Relaxed structures: Ti

In pure Ti, one Ti atom in 36 was replaced by As, Rh or La. All runs used one cell of 36 atoms, in which the atoms and the lattice relaxed.

As substituting for Ti in Ti (P63/mmc), 1 in 36, relaxed in r2SCAN:
{"group": "P-6m2", "cell": {"a": 8.78, "c": 9.248}, "sites": [["As", "1a", 0, 0, 0], ["Ti", "1b", 0, 0, 0.5], ["Ti", "1c", "1/3", "2/3", 0], ["Ti", "1d", "1/3", "2/3", 0.5], ["Ti", "1e", "2/3", "1/3", 0], ["Ti", "1f", "2/3", "1/3", 0.5], ["Ti", "6l", 0.3306, 0.004, 0], ["Ti", "6m", 0.0019, 0.3341, 0.5], ["Ti", "6n", 0.1085, 0.2171, 0.2477], ["Ti", "6n", 0.1102, 0.5551, 0.2479], ["Ti", "6n", 0.4492, 0.2246, 0.253]]}

As substituting for Ti in Ti (P63/mmc), 1 in 36, relaxed in PBEsol:
{"group": "P-6m2", "cell": {"a": 8.676, "c": 9.159}, "sites": [["As", "1a", 0, 0, 0], ["Ti", "1b", 0, 0, 0.5], ["Ti", "1c", "1/3", "2/3", 0], ["Ti", "1d", "1/3", "2/3", 0.5], ["Ti", "1e", "2/3", "1/3", 0], ["Ti", "1f", "2/3", "1/3", 0.5], ["Ti", "6l", 0.3298, 0.0039, 0], ["Ti", "6m", 0.0021, 0.3341, 0.5], ["Ti", "6n", 0.1084, 0.2168, 0.2475], ["Ti", "6n", 0.11, 0.555, 0.2478], ["Ti", "6n", 0.4487, 0.2244, 0.253]]}

As substituting for Ti in Ti (P63/mmc), 1 in 36, relaxed in HSE06:
{"group": "P-6m2", "cell": {"a": 8.757, "c": 9.222}, "sites": [["As", "1a", 0, 0, 0], ["Ti", "1b", 0, 0, 0.5], ["Ti", "1c", "1/3", "2/3", 0], ["Ti", "1d", "1/3", "2/3", 0.5], ["Ti", "1e", "2/3", "1/3", 0], ["Ti", "1f", "2/3", "1/3", 0.5], ["Ti", "6l", 0.3307, 0.0046, 0], ["Ti", "6m", 0.0018, 0.3338, 0.5], ["Ti", "6n", 0.1084, 0.2167, 0.2475], ["Ti", "6n", 0.1099, 0.5549, 0.2478], ["Ti", "6n", 0.4493, 0.2246, 0.2525]]}

As substituting for Ti in Ti (P63/mmc), 1 in 36, relaxed in HISS:
{"group": "P-6m2", "cell": {"a": 8.746, "c": 9.198}, "sites": [["As", "1a", 0, 0, 0], ["Ti", "1b", 0, 0, 0.5], ["Ti", "1c", "1/3", "2/3", 0], ["Ti", "1d", "1/3", "2/3", 0.5], ["Ti", "1e", "2/3", "1/3", 0], ["Ti", "1f", "2/3", "1/3", 0.5], ["Ti", "6l", 0.3309, 0.0051, 0], ["Ti", "6m", 0.0022, 0.3339, 0.5], ["Ti", "6n", 0.1082, 0.2165, 0.247], ["Ti", "6n", 0.1098, 0.5549, 0.2478], ["Ti", "6n", 0.4494, 0.2247, 0.2528]]}

Rh substituting for Ti in Ti (P63/mmc), 1 in 36, relaxed in r2SCAN:
{"group": "P-6m2", "cell": {"a": 8.778, "c": 9.247}, "sites": [["Rh", "1a", 0, 0, 0], ["Ti", "1b", 0, 0, 0.5], ["Ti", "1c", "1/3", "2/3", 0], ["Ti", "1d", "1/3", "2/3", 0.5], ["Ti", "1e", "2/3", "1/3", 0], ["Ti", "1f", "2/3", "1/3", 0.5], ["Ti", "6l", 0.3359, 0.0073, 0], ["Ti", "6m", 0.0021, 0.3341, 0.5], ["Ti", "6n", 0.1087, 0.2174, 0.2472], ["Ti", "6n", 0.1118, 0.5559, 0.2478], ["Ti", "6n", 0.4467, 0.2234, 0.2524]]}

Rh substituting for Ti in Ti (P63/mmc), 1 in 36, relaxed in PBEsol:
{"group": "P-6m2", "cell": {"a": 8.672, "c": 9.168}, "sites": [["Rh", "1a", 0, 0, 0], ["Ti", "1b", 0, 0, 0.5], ["Ti", "1c", "1/3", "2/3", 0], ["Ti", "1d", "1/3", "2/3", 0.5], ["Ti", "1e", "2/3", "1/3", 0], ["Ti", "1f", "2/3", "1/3", 0.5], ["Ti", "6l", 0.3351, 0.0065, 0], ["Ti", "6m", 0.002, 0.334, 0.5], ["Ti", "6n", 0.1092, 0.2183, 0.2479], ["Ti", "6n", 0.1116, 0.5558, 0.2478], ["Ti", "6n", 0.446, 0.223, 0.2521]]}

Rh substituting for Ti in Ti (P63/mmc), 1 in 36, relaxed in HSE06:
{"group": "P-6m2", "cell": {"a": 8.747, "c": 9.258}, "sites": [["Rh", "1a", 0, 0, 0], ["Ti", "1b", 0, 0, 0.5], ["Ti", "1c", "1/3", "2/3", 0], ["Ti", "1d", "1/3", "2/3", 0.5], ["Ti", "1e", "2/3", "1/3", 0], ["Ti", "1f", "2/3", "1/3", 0.5], ["Ti", "6l", 0.3374, 0.0081, 0], ["Ti", "6m", 0.0021, 0.3343, 0.5], ["Ti", "6n", 0.1087, 0.2173, 0.2478], ["Ti", "6n", 0.1121, 0.556, 0.2479], ["Ti", "6n", 0.4472, 0.2236, 0.2526]]}

Rh substituting for Ti in Ti (P63/mmc), 1 in 36, relaxed in HISS:
{"group": "P-6m2", "cell": {"a": 8.737, "c": 9.225}, "sites": [["Rh", "1a", 0, 0, 0], ["Ti", "1b", 0, 0, 0.5], ["Ti", "1c", "1/3", "2/3", 0], ["Ti", "1d", "1/3", "2/3", 0.5], ["Ti", "1e", "2/3", "1/3", 0], ["Ti", "1f", "2/3", "1/3", 0.5], ["Ti", "6l", 0.3376, 0.0085, 0], ["Ti", "6m", 0.0023, 0.3347, 0.5], ["Ti", "6n", 0.1085, 0.217, 0.2477], ["Ti", "6n", 0.1119, 0.556, 0.248], ["Ti", "6n", 0.4476, 0.2238, 0.253]]}

La substituting for Ti in Ti (P63/mmc), 1 in 36, relaxed in r2SCAN:
{"group": "P-6m2", "cell": {"a": 8.862, "c": 9.355}, "sites": [["La", "1a", 0, 0, 0], ["Ti", "1b", 0, 0, 0.5], ["Ti", "1c", "1/3", "2/3", 0], ["Ti", "1d", "1/3", "2/3", 0.5], ["Ti", "1e", "2/3", "1/3", 0], ["Ti", "1f", "2/3", "1/3", 0.5], ["Ti", "6l", 0.0041, 0.3448, 0], ["Ti", "6m", 0.3357, 0.0019, 0.5], ["Ti", "6n", 0.1097, 0.5548, 0.2527], ["Ti", "6n", 0.1164, 0.2328, 0.2596], ["Ti", "6n", 0.4441, 0.222, 0.2502]]}

La substituting for Ti in Ti (P63/mmc), 1 in 36, relaxed in PBEsol:
{"group": "P-6m2", "cell": {"a": 8.749, "c": 9.269}, "sites": [["La", "1a", 0, 0, 0], ["Ti", "1b", 0, 0, 0.5], ["Ti", "1c", "1/3", "2/3", 0], ["Ti", "1d", "1/3", "2/3", 0.5], ["Ti", "1e", "2/3", "1/3", 0], ["Ti", "1f", "2/3", "1/3", 0.5], ["Ti", "6l", 0.0041, 0.3448, 0], ["Ti", "6m", 0.3354, 0.0018, 0.5], ["Ti", "6n", 0.1097, 0.5548, 0.2526], ["Ti", "6n", 0.1161, 0.2322, 0.2598], ["Ti", "6n", 0.4443, 0.2222, 0.2502]]}

La substituting for Ti in Ti (P63/mmc), 1 in 36, relaxed in HSE06:
{"group": "P-6m2", "cell": {"a": 8.846, "c": 9.333}, "sites": [["La", "1a", 0, 0, 0], ["Ti", "1b", 0, 0, 0.5], ["Ti", "1c", "1/3", "2/3", 0], ["Ti", "1d", "1/3", "2/3", 0.5], ["Ti", "1e", "2/3", "1/3", 0], ["Ti", "1f", "2/3", "1/3", 0.5], ["Ti", "6l", 0.0039, 0.3446, 0], ["Ti", "6m", 0.3358, 0.0018, 0.5], ["Ti", "6n", 0.1099, 0.5549, 0.2527], ["Ti", "6n", 0.1168, 0.2336, 0.2592], ["Ti", "6n", 0.4436, 0.2218, 0.25]]}

La substituting for Ti in Ti (P63/mmc), 1 in 36, relaxed in HISS:
{"group": "P-6m2", "cell": {"a": 8.829, "c": 9.323}, "sites": [["La", "1a", 0, 0, 0], ["Ti", "1b", 0, 0, 0.5], ["Ti", "1c", "1/3", "2/3", 0], ["Ti", "1d", "1/3", "2/3", 0.5], ["Ti", "1e", "2/3", "1/3", 0], ["Ti", "1f", "2/3", "1/3", 0.5], ["Ti", "6l", 0.0036, 0.3438, 0], ["Ti", "6m", 0.3355, 0.0016, 0.5], ["Ti", "6n", 0.1097, 0.5549, 0.2526], ["Ti", "6n", 0.1168, 0.2336, 0.2591], ["Ti", "6n", 0.4431, 0.2216, 0.2501]]}
